Relaxed structures: HfZr2TiS8

Sheets with different numbers of layers were taken from layered HfZr2TiS8, stacked as in the bulk. Each sheet stands free in vacuum, and its atoms and in-plane lattice relaxed.

HfZr2TiS8 (Pm), relaxed in HSE06+D3 (VASP):
{"group": "Pm", "cell": {"a": 8.59, "b": 3.588, "c": 8.636, "beta": 92.21}, "sites": [["Hf", "1a", 0.0023, 0, 0.992], ["S", "1a", 0.0579, 0, 0.7092], ["S", "1a", 0.4405, 0, 0.7937], ["S", "1a", 0.5418, 0, 0.2161], ["S", "1a", 0.9592, 0, 0.2812], ["S", "1b", 0.2074, 0.5, 0.0264], ["S", "1b", 0.2897, 0.5, 0.4756], ["S", "1b", 0.7068, 0.5, 0.5404], ["S", "1b", 0.7967, 0.5, 0.9573], ["Ti", "1b", 0.2494, 0.5, 0.7509], ["Zr", "1a", 0.4982, 0, 0.5087], ["Zr", "1b", 0.7502, 0.5, 0.2486]]}

HfZr2TiS8 (Pm), relaxed in rVV10 (our DFT code):
{"group": "Pm", "cell": {"a": 8.543, "b": 3.637, "c": 8.581, "beta": 94.51}, "sites": [["Hf", "1a", 0.0024, 0, 0.9923], ["S", "1a", 0.0523, 0, 0.7043], ["S", "1a", 0.4462, 0, 0.7979], ["S", "1a", 0.5371, 0, 0.2107], ["S", "1a", 0.9638, 0, 0.2871], ["S", "1b", 0.2125, 0.5, 0.032], ["S", "1b", 0.2851, 0.5, 0.4695], ["S", "1b", 0.7116, 0.5, 0.5456], ["S", "1b", 0.7914, 0.5, 0.9528], ["Ti", "1b", 0.2495, 0.5, 0.7503], ["Zr", "1a", 0.498, 0, 0.5086], ["Zr", "1b", 0.7501, 0.5, 0.249]]}

HfZr2TiS8 (Pm), relaxed in r2SCAN+D3(BJ) (our DFT code):
{"group": "Pm", "cell": {"a": 8.508, "b": 3.601, "c": 8.545, "beta": 93.85}, "sites": [["Hf", "1a", 0.0024, 0, 0.9922], ["S", "1a", 0.0542, 0, 0.7062], ["S", "1a", 0.444, 0, 0.7965], ["S", "1a", 0.5388, 0, 0.2124], ["S", "1a", 0.9622, 0, 0.2849], ["S", "1b", 0.2104, 0.5, 0.0302], ["S", "1b", 0.2867, 0.5, 0.4717], ["S", "1b", 0.7099, 0.5, 0.5437], ["S", "1b", 0.7936, 0.5, 0.9542], ["Ti", "1b", 0.2494, 0.5, 0.7507], ["Zr", "1a", 0.498, 0, 0.5085], ["Zr", "1b", 0.7502, 0.5, 0.2487]]}

A sheet of HfZr2TiS8 (Pm), 1 layer, relaxed in HSE06+D3 (VASP):
12
Lattice="3.5922 0 0 0 12.4334 0 0 0 15.9812" pbc="T T F"
S 1.796 0.99 6.509
S 0 4.189 6.54
S 1.796 7.364 6.593
S 0 10.255 6.593
Hf 0 12.369 7.944
Zr 1.796 3.098 7.975
Zr 0 6.284 8.039
Ti 1.796 9.336 7.99
S 0 2.007 9.417
S 0 8.422 9.391
S 1.796 11.317 9.378
S 1.796 5.186 9.471

A sheet of HfZr2TiS8 (Pm), 1 layer, relaxed in rVV10 (our DFT code):
12
Lattice="3.6415 0 0 0 12.5814 0 0 0 15.9812" pbc="T T F"
S 1.821 1.005 6.492
S 0 4.238 6.524
S 1.821 7.444 6.573
S 0 10.38 6.574
Hf 0 12.517 7.947
Zr 1.821 3.138 7.975
Zr 0 6.359 8.039
Ti 1.821 9.444 7.987
S 0 2.038 9.435
S 0 8.515 9.408
S 1.821 11.453 9.399
S 1.821 5.25 9.486

A sheet of HfZr2TiS8 (Pm), 1 layer, relaxed in r2SCAN+D3(BJ) (our DFT code):
12
Lattice="3.6103 0 0 0 12.4789 0 0 0 15.9812" pbc="T T F"
S 1.805 0.992 6.511
S 0 4.202 6.539
S 1.805 7.387 6.588
S 0 10.297 6.593
Hf 0 12.415 7.949
Zr 1.805 3.11 7.975
Zr 0 6.307 8.035
Ti 1.805 9.369 7.989
S 0 2.018 9.419
S 0 8.447 9.391
S 1.805 11.361 9.383
S 1.805 5.207 9.468

A sheet of HfZr2TiS8 (Pm), 2 layers, relaxed in HSE06+D3 (VASP):
24
Lattice="3.5895 0 0 0 12.4249 0 0 0 21.7959" pbc="T T F"
S 1.795 0.985 6.401
S 0 4.188 6.424
S 1.795 7.366 6.484
S 0 10.247 6.493
Hf 0 12.36 7.839
Zr 1.795 3.096 7.86
Zr 0 6.279 7.924
Ti 1.795 9.331 7.894
S 0 2.011 9.304
S 0 8.412 9.286
S 1.795 11.313 9.276
S 1.795 5.181 9.354
S 1.795 7.23 12.441
S 1.795 1.167 12.508
S 0 4.064 12.511
S 0 10.416 12.471
Ti 1.795 3.139 13.9
Hf 0 6.172 13.872
Zr 1.795 9.332 13.909
Zr 0 0.09 13.956
S 0 2.229 15.304
S 1.795 5.114 15.301
S 0 8.239 15.351
S 1.795 11.426 15.395

A sheet of HfZr2TiS8 (Pm), 2 layers, relaxed in rVV10 (our DFT code):
24
Lattice="3.6399 0 0 0 12.5765 0 0 0 21.7959" pbc="T T F"
S 1.82 0.998 6.484
S 0 4.239 6.5
S 1.82 7.455 6.566
S 0 10.375 6.584
Hf 0 12.514 7.942
Zr 1.82 3.141 7.954
Zr 0 6.358 8.015
Ti 1.82 9.446 8.009
S 0 2.049 9.421
S 0 8.503 9.414
S 1.82 11.459 9.408
S 1.82 5.245 9.465
S 1.82 7.325 12.328
S 1.82 1.165 12.377
S 0 4.12 12.379
S 0 10.535 12.358
Ti 1.82 3.168 13.778
Hf 0 6.246 13.78
Zr 1.82 9.446 13.82
Zr 0 0.09 13.856
S 0 2.25 15.211
S 1.82 5.171 15.217
S 0 8.342 15.277
S 1.82 11.57 15.313

A sheet of HfZr2TiS8 (Pm), 2 layers, relaxed in r2SCAN+D3(BJ) (our DFT code):
24
Lattice="3.6066 0 0 0 12.4666 0 0 0 21.7959" pbc="T T F"
S 1.803 0.985 6.498
S 0 4.203 6.514
S 1.803 7.392 6.579
S 0 10.286 6.597
Hf 0 12.404 7.941
Zr 1.803 3.109 7.951
Zr 0 6.302 8.014
Ti 1.803 9.364 8.003
S 0 2.026 9.4
S 1.803 5.198 9.445
S 0 8.432 9.391
S 1.803 11.359 9.385
S 1.803 7.256 12.349
S 1.803 1.161 12.4
S 0 4.085 12.404
S 0 10.443 12.377
Ti 1.803 3.145 13.788
Hf 0 6.192 13.782
Zr 1.803 9.362 13.821
Zr 0 0.089 13.855
S 0 2.232 15.199
S 1.803 5.128 15.204
S 0 8.265 15.263
S 1.803 11.468 15.298
